Relaxed structures: In6Ga2Se5S3

The amount of Pb in In6Ga2Se5S3 was varied, by putting it in place of one In atom (site 4 of 6) in cells of 48 and 16 atoms. In each cell the atoms and the lattice relaxed.

Pb substituting for In (site 4 of 6) in In6Ga2Se5S3 (P3m1), 5.56% Pb, spin-polarized, relaxed in PBE+D3(BJ) (VASP):
{"group": "P31m", "cell": {"a": 6.801, "c": 32.479}, "sites": [["Ga", "1a", 0, 0, 0.2042], ["Ga", "2b", "1/3", "2/3", 0.2095], ["Ga", "3c", 0, 0.6663, 0.5409], ["In", "1a", 0, 0, 0.7099], ["In", "1a", 0, 0, 0.7959], ["In", "2b", "1/3", "2/3", 0.2907], ["In", "2b", "1/3", "2/3", 0.7099], ["In", "2b", "1/3", "2/3", 0.7959], ["In", "3c", 0, 0.6665, 0.9546], ["In", "3c", 0, 0.6667, 0.4601], ["In", "3c", 0, 0.6669, 0.0406], ["Pb", "1a", 0, 0, 0.2936], ["S", "3c", 0, 0.3332, 0.9192], ["S", "3c", 0, 0.6428, 0.3294], ["S", "3c", 0, 0.6667, 0.8315], ["Se", "3c", 0, 0.333, 0.4187], ["Se", "3c", 0, 0.3331, 0.5753], ["Se", "3c", 0, 0.3335, 0.0823], ["Se", "3c", 0, 0.6554, 0.1737], ["Se", "3c", 0, 0.6666, 0.6685]]}

Pb substituting for In (site 4 of 6) in In6Ga2Se5S3 (P3m1), 16.7% Pb, relaxed in PBE+D3(BJ) (VASP):
16
Lattice="3.887 0 0 -1.9435 3.4017 -0.052 0 -0.497 32.5883" pbc="T T T"
In -0.255 1.893 1.453
S 1.689 0.768 2.633
S -0.255 1.954 5.47
In 1.689 3.114 6.621
In 1.689 3.156 9.413
Se -0.255 2.034 10.785
Se 1.689 0.941 13.837
Ga -0.255 2.098 14.949
In -0.255 2.15 17.573
Se 1.689 1.027 18.94
S -0.255 2.264 21.706
Pb 3.632 0.071 23.222
Ga 1.689 0.127 25.782
Se 1.689 2.397 26.922
Se 1.689 0.199 29.905
In -0.255 1.364 31.249
